Relaxed structures: Ti3RuZn2

In Ti3RuZn2, a fraction x of the Zn atoms was replaced by Cd. Every composition used one cell of 12 atoms with 4 of these sites, and the atoms and the lattice relaxed.

Ti3RuZn2 (P4/mmm), relaxed in PBEsol:
{"group": "P4/mmm", "cell": {"a": 3.079, "c": 9.261}, "sites": [["Ru", "1d", 0.5, 0.5, 0.5], ["Ti", "1a", 0, 0, 0], ["Ti", "2g", 0, 0, 0.3397], ["Zn", "2h", 0.5, 0.5, 0.1696]]}

Ti3RuZn2 (P4/mmm), relaxed in HSE06:
{"group": "P4/mmm", "cell": {"a": 3.093, "c": 9.363}, "sites": [["Ru", "1d", 0.5, 0.5, 0.5], ["Ti", "1a", 0, 0, 0], ["Ti", "2g", 0, 0, 0.3402], ["Zn", "2h", 0.5, 0.5, 0.1703]]}

Ti6Ru2Zn3Cd (I4mm), relaxed in r2SCAN:
{"group": "I4mm", "cell": {"a": 4.386, "c": 19.338}, "sites": [["Cd", "2a", 0, 0, 0.0846], ["Ru", "2a", 0, 0, 0.2531], ["Ru", "2a", 0, 0, 0.7528], ["Ti", "4b", 0, 0.5, 0.176], ["Ti", "4b", 0, 0.5, 0.3302], ["Ti", "4b", 0, 0.5, 0.4939], ["Zn", "2a", 0, 0, 0.4122], ["Zn", "2a", 0, 0, 0.5847], ["Zn", "2a", 0, 0, 0.9123]]}

Ti3RuZnCd (I4/mmm), relaxed in r2SCAN:
{"group": "I4/mmm", "cell": {"a": 4.39, "c": 20.013}, "sites": [["Cd", "4e", 0, 0, 0.3373], ["Ru", "2a", 0, 0, 0], ["Ru", "2b", 0, 0, 0.5], ["Ti", "4d", 0, 0.5, 0.25], ["Ti", "8g", 0, 0.5, 0.0742], ["Zn", "4e", 0, 0, 0.163]]}

Ti3RuZnCd (I4/mmm), relaxed in HSE06:
{"group": "I4/mmm", "cell": {"a": 4.379, "c": 20.057}, "sites": [["Cd", "4e", 0, 0, 0.3375], ["Ru", "2a", 0, 0, 0], ["Ru", "2b", 0, 0, 0.5], ["Ti", "4d", 0, 0.5, 0.25], ["Ti", "8g", 0, 0.5, 0.0738], ["Zn", "4e", 0, 0, 0.163]]}

Ti6Ru2ZnCd3 (I4mm), relaxed in r2SCAN:
{"group": "I4mm", "cell": {"a": 4.388, "c": 20.679}, "sites": [["Cd", "2a", 0, 0, 0.087], ["Cd", "2a", 0, 0, 0.4103], ["Cd", "2a", 0, 0, 0.5868], ["Ru", "2a", 0, 0, 0.2525], ["Ru", "2a", 0, 0, 0.7528], ["Ti", "4b", 0, 0.5, 0.181], ["Ti", "4b", 0, 0.5, 0.3242], ["Ti", "4b", 0, 0.5, 0.4948], ["Zn", "2a", 0, 0, 0.9105]]}

Ti3RuCd2 (P4/mmm), spin-polarized, relaxed in PBEsol:
{"group": "P4/mmm", "cell": {"a": 3.052, "c": 10.796}, "sites": [["Cd", "2h", 0.5, 0.5, 0.1787], ["Ru", "1d", 0.5, 0.5, 0.5], ["Ti", "1a", 0, 0, 0], ["Ti", "2g", 0, 0, 0.3625]]}
